Computed properties of BeZn2S2Se (Imm2)

BeZn2S2Se was built from MgZn2S2Se (Imm2; itself made from ZnS by substitution) by replacing Mg by Be.

VASP relaxed the cell in PBEsol, with PBE PAW potentials (Be, S, Zn, Se), a 450 eV cutoff, Gaussian smearing of 0.02 eV. That geometry also served for the hybrid HSE06@PBE (GPAW) and GLLB-SC (GPAW). A copy was also relaxed with the machine-learned potential PET-MAD-S 1.6.

Computing times, on virtual CPUs of a shared server
Method | k-points | One run
PBEsol (VASP) | 7×7×7 | not given
GLLB-SC (GPAW) | 7×7×7 | 1.8 min on 2 CPUs
HSE06@PBE (GPAW) | 4×4×4 | 3.3 min on 2 CPUs
PET-MAD-S 1.6 | n/a | under 1 s on 1 CPU
One run is the wall time to compute the 6-atom cell from scratch, at fixed geometry with those k-points, plus any analysis of its bands, orbitals and charges, which differs between methods.

The formation energy's elemental references include the S8 molecule.

Property | Method and value
Band gap (eV) | PBEsol gives 2.55, HSE06@PBE gives 3.79, GLLB-SC gives 4.26
Formation energy (eV/atom) | PBEsol gives −0.829, PET-MAD-S 1.6 gives −1.027
Volume per atom (Å³) | PBEsol gives 18.37, PET-MAD-S 1.6 gives 18.68
Mean static permittivity | PBEsol gives 8.8
Bulk modulus (GPa) | PBEsol gives 79, PET-MAD-S 1.6 gives 75
Harmonic-mean electron mass (m_e) | PBEsol gives 0.196, GLLB-SC gives 0.227

In PBEsol the gap is direct; the valence edge is mainly S p and Se p; the conduction edge is mainly Zn s and S s.

At 0 K, PBEsol finds no imaginary vibration at the zone centre.

The crystal is orthorhombic (Imm2). Its primitive cell in POSCAR format:
BeZn2S2Se
1.0
-3.7335 0 0
0 0 -5.3086
1.8667 -5.5612 -2.6543
Be S Zn Se
1 2 2 1
Direct
0.5 0.5179 0
0.6574 0.5765 0.3147
0.3426 0.8912 0.6853
0.1689 0.8224 0.3378
0.8311 0.1602 0.6622
0 0.2818 0

Be has 2 S at 2.09 and 2 Se at 2.25 Å; Zn has 3 S at 2.32 and 1 Se at 2.43 Å.